Relaxed structures: TiSiC2

In TiSiC2, one Ti atom in 9 (site 3 of 3) was replaced by Nb, In or Bi. All runs used one cell of 36 atoms, in which the atoms and the lattice relaxed.

Nb substituting for Ti (site 3 of 3) in TiSiC2 (P3m1), 1 in 9, spin-polarized, relaxed in r2SCAN (VASP):
{"group": "P31m", "cell": {"a": 5.536, "c": 15.99}, "sites": [["C", "1a", 0, 0, 0.392], ["C", "1a", 0, 0, 0.8564], ["C", "2b", "1/3", "2/3", 0.3919], ["C", "2b", "1/3", "2/3", 0.8579], ["C", "3c", 0, 0.3334, 0.7024], ["C", "3c", 0, 0.3341, 0.0366], ["C", "3c", 0, 0.6667, 0.5461], ["C", "3c", 0, 0.6668, 0.2158], ["Nb", "1a", 0, 0, 0.989], ["Si", "1a", 0, 0, 0.508], ["Si", "2b", "1/3", "2/3", 0.508], ["Si", "3c", 0, 0.3361, 0.8216], ["Si", "3c", 0, 0.6667, 0.6649], ["Ti", "2b", "1/3", "2/3", 0.9894], ["Ti", "3c", 0, 0.3336, 0.168], ["Ti", "3c", 0, 0.6668, 0.3442]]}

Nb substituting for Ti (site 3 of 3) in TiSiC2 (P3m1), 1 in 9, spin-polarized, relaxed in PBEsol (GPAW):
{"group": "P31m", "cell": {"a": 5.522, "c": 15.932}, "sites": [["C", "1a", 0, 0, 0.3908], ["C", "1a", 0, 0, 0.8577], ["C", "2b", "1/3", "2/3", 0.3907], ["C", "2b", "1/3", "2/3", 0.8591], ["C", "3c", 0, 0.3333, 0.7029], ["C", "3c", 0, 0.3341, 0.0368], ["C", "3c", 0, 0.6666, 0.5458], ["C", "3c", 0, 0.667, 0.215], ["Nb", "1a", 0, 0, 0.9898], ["Si", "1a", 0, 0, 0.5076], ["Si", "2b", "1/3", "2/3", 0.5076], ["Si", "3c", 0, 0.336, 0.8228], ["Si", "3c", 0, 0.6667, 0.6654], ["Ti", "2b", "1/3", "2/3", 0.9901], ["Ti", "3c", 0, 0.3338, 0.1676], ["Ti", "3c", 0, 0.6668, 0.343]]}

In substituting for Ti (site 3 of 3) in TiSiC2 (P3m1), 1 in 9, spin-polarized, relaxed in r2SCAN (VASP):
{"group": "P31m", "cell": {"a": 5.538, "c": 16.085}, "sites": [["C", "1a", 0, 0, 0.3923], ["C", "1a", 0, 0, 0.8494], ["C", "2b", "1/3", "2/3", 0.3921], ["C", "2b", "1/3", "2/3", 0.8555], ["C", "3c", 0, 0.3339, 0.7002], ["C", "3c", 0, 0.3613, 0.0433], ["C", "3c", 0, 0.6667, 0.5453], ["C", "3c", 0, 0.6675, 0.2177], ["In", "1a", 0, 0, 0.9876], ["Si", "1a", 0, 0, 0.5076], ["Si", "2b", "1/3", "2/3", 0.5074], ["Si", "3c", 0, 0.3361, 0.82], ["Si", "3c", 0, 0.6669, 0.6638], ["Ti", "2b", "1/3", "2/3", 0.9903], ["Ti", "3c", 0, 0.3376, 0.169], ["Ti", "3c", 0, 0.667, 0.3444]]}

In substituting for Ti (site 3 of 3) in TiSiC2 (P3m1), 1 in 9, spin-polarized, relaxed in PBEsol (GPAW) (doubtful):
{"group": "P31m", "cell": {"a": 5.52, "c": 16.048}, "sites": [["C", "1a", 0, 0, 0.3913], ["C", "1a", 0, 0, 0.8506], ["C", "2b", "1/3", "2/3", 0.391], ["C", "2b", "1/3", "2/3", 0.857], ["C", "3c", 0, 0.3339, 0.7007], ["C", "3c", 0, 0.3611, 0.0437], ["C", "3c", 0, 0.6666, 0.545], ["C", "3c", 0, 0.6677, 0.2173], ["In", "1a", 0, 0, 0.9882], ["Si", "1a", 0, 0, 0.5072], ["Si", "2b", "1/3", "2/3", 0.5071], ["Si", "3c", 0, 0.3365, 0.8208], ["Si", "3c", 0, 0.667, 0.664], ["Ti", "2b", "1/3", "2/3", 0.9908], ["Ti", "3c", 0, 0.3378, 0.1686], ["Ti", "3c", 0, 0.6669, 0.3432]]}

Bi substituting for Ti (site 3 of 3) in TiSiC2 (P3m1), 1 in 9, relaxed in r2SCAN (VASP):
{"group": "P31m", "cell": {"a": 5.55, "c": 16.157}, "sites": [["Bi", "1a", 0, 0, 0.9892], ["C", "1a", 0, 0, 0.3926], ["C", "1a", 0, 0, 0.8468], ["C", "2b", "1/3", "2/3", 0.3926], ["C", "2b", "1/3", "2/3", 0.8553], ["C", "3c", 0, 0.3337, 0.6997], ["C", "3c", 0, 0.364, 0.0434], ["C", "3c", 0, 0.6668, 0.5452], ["C", "3c", 0, 0.6675, 0.2185], ["Si", "1a", 0, 0, 0.5072], ["Si", "2b", "1/3", "2/3", 0.5072], ["Si", "3c", 0, 0.3403, 0.8175], ["Si", "3c", 0, 0.6669, 0.6625], ["Ti", "2b", "1/3", "2/3", 0.9885], ["Ti", "3c", 0, 0.3361, 0.1728], ["Ti", "3c", 0, 0.6666, 0.3455]]}

Bi substituting for Ti (site 3 of 3) in TiSiC2 (P3m1), 1 in 9, relaxed in PBEsol (GPAW):
{"group": "P31m", "cell": {"a": 5.537, "c": 16.101}, "sites": [["Bi", "1a", 0, 0, 0.9901], ["C", "1a", 0, 0, 0.3915], ["C", "1a", 0, 0, 0.8481], ["C", "2b", "1/3", "2/3", 0.3914], ["C", "2b", "1/3", "2/3", 0.8564], ["C", "3c", 0, 0.3336, 0.7001], ["C", "3c", 0, 0.365, 0.0439], ["C", "3c", 0, 0.6667, 0.5448], ["C", "3c", 0, 0.6679, 0.2179], ["Si", "1a", 0, 0, 0.5068], ["Si", "2b", "1/3", "2/3", 0.5068], ["Si", "3c", 0, 0.3402, 0.8186], ["Si", "3c", 0, 0.6669, 0.6628], ["Ti", "2b", "1/3", "2/3", 0.9887], ["Ti", "3c", 0, 0.3365, 0.1726], ["Ti", "3c", 0, 0.6666, 0.3444]]}
